Relaxed structures: NbWSe2Te2

In NbWSe2Te2, every Nb atom was replaced by V, Zr or Ta. Each began in the structure of NbWSe2Te2, and the atoms and the lattice relaxed within its symmetry.

ZrWSe2Te2 (P3m1), relaxed in PBE+D3(BJ) (GPAW):
{"group": "P3m1", "cell": {"a": 3.521, "c": 13.344}, "sites": [["Se", "1a", 0, 0, 0.1271], ["Se", "1b", "1/3", "2/3", 0.6129], ["Te", "1a", 0, 0, 0.3823], ["Te", "1b", "1/3", "2/3", 0.8939], ["W", "1b", "1/3", "2/3", 0.2453], ["Zr", "1a", 0, 0, 0.7384]]}

VWSe2Te2 (P3m1), held on the lattice of NbWSe2Te2, spin-polarized, relaxed in PBE+D3(BJ) (GPAW):
{"group": "P3m1", "cell": {"a": 3.45, "c": 13.075}, "sites": [["Se", "1a", 0, 0, 0.1227], ["Se", "1b", "1/3", "2/3", 0.6254], ["Te", "1a", 0, 0, 0.3877], ["Te", "1b", "1/3", "2/3", 0.8792], ["V", "1a", 0, 0, 0.7394], ["W", "1b", "1/3", "2/3", 0.2455]]}
